Crystal record: MnFePdNi3Pt2 (Amm2)

MnFePdNi3Pt2 was derived from MnFePdNi5 (Amm2; itself made from Ni3Fe by substitution) by replacing 40% of the Ni by Pt in an ordered pattern.

The geometry is from PBE (VASP, 500 eV cutoff) under symmetry constraints. Values from the machine-learned potential MACE-MPA-0 follow a separate relaxation.

Computing times, on virtual CPUs of a shared server
Method | k-points | One run
PBE (VASP) | 10×7×7 | 3.6 min on 6 CPUs
MACE-MPA-0 | n/a | under 1 s on 1 CPU
One run is the wall time to compute the 8-atom cell from scratch, at fixed geometry with those k-points, plus any analysis of its bands, orbitals and charges, which differs between methods.

The density of states is a broadened average over interpolated bands, and can be 20% or more from the value at the Fermi level itself. The formation energy's elemental references include antiferromagnetic fcc Mn. The spins were started parallel, and another order may lie lower.

Property | Method and value
Formation energy (eV/atom) | PBE gives −0.200, MACE-MPA-0 gives −0.204
Spin moment per atom (μB) | PBE gives 1.22
Volume per atom (Å³) | PBE gives 13.22, MACE-MPA-0 gives 13.30
Bulk modulus (GPa) | MACE-MPA-0 gives 198
Density of states within 0.4 eV of E_F (states/eV per atom) | PBE gives 0.82

It has no band gap in PBE.

At 0 K, MACE-MPA-0 finds no imaginary vibration in a supercell of 64 atoms.

The crystal is orthorhombic, Amm2 (No. 38), with a = 3.671 Å, b = 7.601 Å, c = 7.583 Å. Its sites are Mn 2a (0, 0, 0.009); Fe 2a (0, 0, 0.486); Ni 4d (0, 0.240, 0.251), 2b (1/2, 0, 0.253); Pt 4e (1/2, 0.253, 0.000); Pd 2b (1/2, 0, 0.749).